Computed properties of Ir2RhAl8 (Immm)

The starting structure is a calculated one from the Alexandria database (agm005949214).

Method
We optimised the atoms and lattice with plane-wave r2SCAN in our DFT code, keeping the symmetry. We then ran the hybrid HSE06 (our DFT code) on the result. For comparison we relaxed it with PBEsol (our DFT code) and the machine-learned potential PET-OMat-S.

Computing times, on virtual CPUs of a shared AMD EPYC server
Method | k-points | One run
r2SCAN (our DFT code) | 9×9×9 | 1.7 min on 1 CPU
r2SCAN (VASP) | 9×9×9 | not given
PBEsol (our DFT code) | 9×9×9 | 50 s on 1 CPU
r2SCAN+SOC (our DFT code) | 9×9×9 | 1.9 min on 2 CPUs
HSE06 (our DFT code) | 9×9×9 | 50 s on 16 CPUs
HSE12s (our DFT code) | 9×9×9 | 44 s on 16 CPUs
PET-OMat-S | n/a | under 1 s on 1 CPU
One run is the wall time to compute the 11-atom cell from scratch, at fixed geometry with those k-points, plus any analysis of its bands, orbitals and charges, which differs between methods.

HSE06 tends to make a metal's bands too wide and its moments too large, so a GGA is often nearer to measurement. The density of states is a broadened average over interpolated bands, and can be 20% or more from the value at the Fermi level itself.

Structure
Orthorhombic, Immm (No. 71), with a = 3.972 Å, b = 7.189 Å, c = 11.469 Å
Al 4h (0, 0.191, 1/2), 4j (1/2, 0, 0.1477), 8l (0, 0.275, 0.1610)
Rh 2a (0, 0, 0)
Ir 4i (0, 0, 0.3095)

Stability
At 0 K, PBEsol finds no imaginary vibration at the zone centre.

Properties
Property | r2SCAN | HSE06 | PBEsol | PET-OMat-S
Formation energy (eV/atom) | −0.697 | n/a | −0.624 | −0.660
Volume per atom (Å³) | 14.89 | n/a | 14.86 | 15.18
Bulk modulus (GPa) | n/a | n/a | 154 | 148
Density of states within 0.4 eV of E_F (states/eV per atom) | 0.24 | 0.19 | 0.26 | n/a
Shear modulus (GPa) | n/a | n/a | 66 | 66
Debye temperature from elasticity (K) | n/a | n/a | 411 | 413
Highest phonon at Γ (cm⁻¹) | n/a | n/a | 387 | 381

It has no band gap in r2SCAN. It has none in HSE06 or HSE12s either.